Relaxed structures: Al5P2As3

One point defect at a time was put into Al5P2As3: P-on-As antisite (site 1 of 2); As vacancy (site 2 of 2); Al-on-As antisite (site 2 of 2). The perfect cell has 30 atoms. Its lattice was held, and the atoms relaxed.

A neutral P-on-As antisite (site 1 of 2) in Al5P2As3 (Imm2), 30-atom cell, relaxed in PBEsol (VASP):
30
Lattice="-3.9592 0 -5.5914 -7.9184 0 5.5914 1.9796 9.8901 2.7957" pbc="T T T"
As -5.929 0 -4.193
Al -1.974 1.924 -2.771
Al -5.944 1.97 -2.731
P -7.927 1.938 -1.389
P -3.949 1.94 -1.416
As -3.961 5.94 -1.391
Al -11.828 0 -0.002
Al -7.967 0 0.001
Al -3.961 0 -0.041
Al -7.919 3.89 -0.039
Al -3.953 3.882 -0.044
Al 0.006 7.967 0.025
Al -3.965 7.92 0.065
P -9.897 0 1.402
As -5.949 0 1.401
As -9.899 3.936 1.4
As -1.981 3.95 1.404
As -5.935 3.951 1.394
P -5.948 7.952 1.407
P -1.97 7.95 1.38
Al -9.903 6 2.754
Al -5.94 6 2.757
Al -1.973 6.008 2.752
Al -5.939 1.978 2.854
P -7.92 1.935 4.19
As -3.956 5.939 4.19
As -7.92 5.954 4.196
Al -7.923 3.89 5.55
Al -3.96 7.912 5.65
P -5.94 7.955 6.986

A neutral As vacancy (site 2 of 2) in Al5P2As3 (Imm2), 30-atom cell, spin-polarized, relaxed in PBEsol (VASP):
29
Lattice="-3.9592 0 -5.5914 -7.9184 0 5.5914 1.9796 9.8901 2.7957" pbc="T T T"
Al -1.955 1.91 -2.714
Al -5.928 1.963 -2.739
As -3.798 5.938 -1.47
P -7.947 1.941 -1.443
P -3.951 1.959 -1.391
As -3.949 9.871 -1.386
Al -7.954 3.887 -0.086
Al -3.944 3.94 -0.046
Al 0.017 4.203 0.024
Al 0.017 7.569 0.081
Al -3.943 7.856 0.054
P -5.976 7.924 1.345
As -5.965 0.014 1.358
As -5.979 3.988 1.358
As -1.987 3.98 1.425
P -1.971 7.905 1.403
As -9.853 3.957 1.452
Al -6.29 6.018 2.745
Al -5.977 9.871 2.721
Al -5.975 2.006 2.817
Al -9.476 6.019 2.822
Al -2.011 6.004 2.814
Al -1.964 9.889 2.751
As -4.151 5.94 4.144
P -7.9 2.123 4.254
As -7.903 9.71 4.257
Al -7.895 0.061 5.566
Al -3.996 7.921 5.601
P -5.911 7.941 7.012

A neutral Al-on-As antisite (site 2 of 2) in Al5P2As3 (Imm2), 30-atom cell, spin-polarized, relaxed in PBEsol (VASP):
30
Lattice="-3.9592 0 -5.5914 -7.9184 0 5.5914 1.9796 9.8901 2.7957" pbc="T T T"
Al -5.951 1.96 -2.708
Al -1.948 1.954 -2.707
P -7.946 1.934 -1.408
P -3.946 1.938 -1.411
As -3.91 5.936 -1.403
Al -7.936 3.883 -0.069
Al -3.928 3.878 -0.058
Al -3.97 0.026 -0.007
Al -3.93 7.928 0.029
Al -0.013 3.804 0.073
Al -0.033 7.959 0.16
As -5.934 3.936 1.335
P -5.931 7.986 1.307
As -5.964 0.029 1.393
As -1.965 0.017 1.393
As -9.863 3.916 1.43
As -2.013 3.942 1.461
P -2.02 7.961 1.456
Al -5.938 6.024 2.598
Al -9.892 6.021 2.657
Al -5.954 9.879 2.747
Al -5.957 1.999 2.848
Al -1.983 6.003 2.791
Al -9.871 9.887 2.782
P -7.904 1.926 4.219
As -4.024 5.937 4.17
As -7.906 9.875 4.219
Al -7.88 5.901 4.254
Al -3.975 7.927 5.606
P -5.922 7.986 6.975
